Relaxed structures: KLiPdCl6

Films of KLiPdCl6 with (11-20) faces were cut to different thicknesses. Each has the bulk's composition, and bare surfaces. The in-plane lattice was held at the bulk's, and all atoms relaxed.

KLiPdCl6 (P312), relaxed in PBEsol (our DFT code):
{"group": "P312", "cell": {"a": 6.262, "c": 6.939}, "sites": [["Cl", "6l", 0.3752, 0.0225, 0.6929], ["K", "1a", 0, 0, 0], ["Li", "1d", "1/3", "2/3", 0.5], ["Pd", "1f", "2/3", "1/3", 0.5]]}

KLiPdCl6 (P312), relaxed in LDA (SIESTA):
{"group": "P312", "cell": {"a": 6.08, "c": 6.744}, "sites": [["Cl", "6l", 0.369, 0.0151, 0.6993], ["K", "1a", 0, 0, 0], ["Li", "1d", "1/3", "2/3", 0.5], ["Pd", "1f", "2/3", "1/3", 0.5]]}

The (11-20) surface of KLiPdCl6 (P312), 6.3 Å film, relaxed in r2SCAN (our DFT code):
18
Lattice="6.9443 0 0 0 10.958 0 0 0 18.6217" pbc="T T F"
Cl 2.986 3.983 6.091
Cl 4.882 0.095 7.655
Cl 4.883 7.767 7.736
Pd 3.268 9.414 7.876
Cl 1.674 0.14 7.978
Cl 1.668 7.741 8.067
Cl 3.413 3.96 8.222
K 0.271 4.004 8.844
Li 3.47 1.248 9.227
Li 3.474 6.727 9.395
K 6.674 9.483 9.777
Cl 3.531 9.439 10.4
Cl 5.277 2.262 10.555
Cl 5.27 5.619 10.644
Pd 3.677 3.935 10.746
Cl 2.061 2.288 10.886
Cl 2.062 5.574 10.967
Cl 3.958 9.462 12.53

The (11-20) surface of KLiPdCl6 (P312), 6.3 Å film, relaxed in PBEsol (our DFT code):
18
Lattice="6.9393 0 0 0 10.8468 0 0 0 18.6217" pbc="T T F"
Cl 3.035 3.931 6.1
Cl 4.892 0.098 7.662
Cl 4.893 7.684 7.751
Pd 3.292 9.319 7.885
Cl 1.705 0.134 7.962
Cl 1.7 7.667 8.059
Cl 3.393 3.913 8.232
K 0.258 3.964 8.912
Li 3.467 1.253 9.209
Li 3.473 6.677 9.412
K 6.681 9.387 9.709
Cl 3.546 9.337 10.39
Cl 5.239 2.244 10.563
Pd 3.647 3.896 10.736
Cl 5.234 5.557 10.66
Cl 2.046 2.261 10.87
Cl 2.048 5.522 10.96
Cl 3.904 9.354 12.522

The (11-20) surface of KLiPdCl6 (P312), 6.3 Å film, relaxed in HSE06 (our DFT code):
18
Lattice="6.9683 0 0 0 11.0593 0 0 0 18.6217" pbc="T T F"
Cl 3.343 4.036 5.899
Cl 4.998 0.092 7.75
Cl 1.819 0.109 7.884
Cl 3.453 4.003 7.936
Cl 5.004 7.842 7.875
Pd 3.405 9.497 7.86
Cl 1.814 7.833 8.012
K 0.117 4.054 8.963
Li 3.483 1.241 9.22
Li 3.485 6.771 9.402
K 6.851 9.584 9.658
Cl 5.154 2.304 10.61
Cl 1.964 2.313 10.747
Cl 5.15 5.639 10.738
Cl 3.515 9.533 10.686
Pd 3.564 3.967 10.762
Cl 1.97 5.621 10.872
Cl 3.625 9.566 12.723

The (11-20) surface of KLiPdCl6 (P312), 9.4 Å film, relaxed in r2SCAN (our DFT code):
27
Lattice="6.9443 0 0 0 10.958 0 0 0 21.753" pbc="T T F"
Cl 6.217 2.631 6.823
Cl 5.182 7.563 7.015
Cl 5.681 10.791 7.559
Li 4.45 1.891 8.089
K 0.172 5.225 8.086
Pd 4.053 9.247 8.076
Cl 2.99 3.839 8.591
Cl 2.253 7.793 8.59
Cl 2.736 0.073 8.718
Cl 5.048 8.823 10.069
Cl 5.114 2.304 10.439
Cl 5.102 5.492 10.546
K 0 0.024 10.877
Pd 3.472 3.864 10.877
Li 3.472 7.219 10.877
Cl 1.842 5.492 11.207
Cl 1.83 2.304 11.314
Cl 1.897 8.823 11.684
Cl 4.208 0.073 13.035
Cl 3.955 3.839 13.162
Cl 4.691 7.793 13.163
Li 2.494 1.891 13.664
K 6.772 5.225 13.667
Pd 2.892 9.247 13.677
Cl 1.264 10.791 14.194
Cl 1.763 7.563 14.738
Cl 0.728 2.631 14.93

The (11-20) surface of KLiPdCl6 (P312), 9.4 Å film, relaxed in PBEsol (our DFT code):
27
Lattice="6.9393 0 0 0 10.8468 0 0 0 21.753" pbc="T T F"
Cl 6.223 2.519 6.852
Cl 5.165 7.475 7.147
Cl 5.671 10.692 7.651
Li 4.424 1.869 8.123
K 0.135 5.099 8.121
Pd 4.043 9.17 8.167
Cl 2.998 3.819 8.607
Cl 2.226 7.762 8.683
Cl 2.739 0.112 8.752
Cl 5.02 8.747 10.169
Cl 5.112 2.297 10.44
Cl 5.1 5.442 10.553
K 0 0.034 10.877
Pd 3.47 3.836 10.877
Li 3.47 7.13 10.877
Cl 1.839 5.442 11.2
Cl 1.827 2.297 11.313
Cl 1.919 8.747 11.584
Cl 4.2 0.112 13.001
Cl 3.941 3.819 13.146
Cl 4.713 7.762 13.07
Li 2.516 1.869 13.63
K 6.804 5.099 13.632
Pd 2.896 9.17 13.586
Cl 1.268 10.692 14.102
Cl 1.774 7.475 14.606
Cl 0.716 2.519 14.901
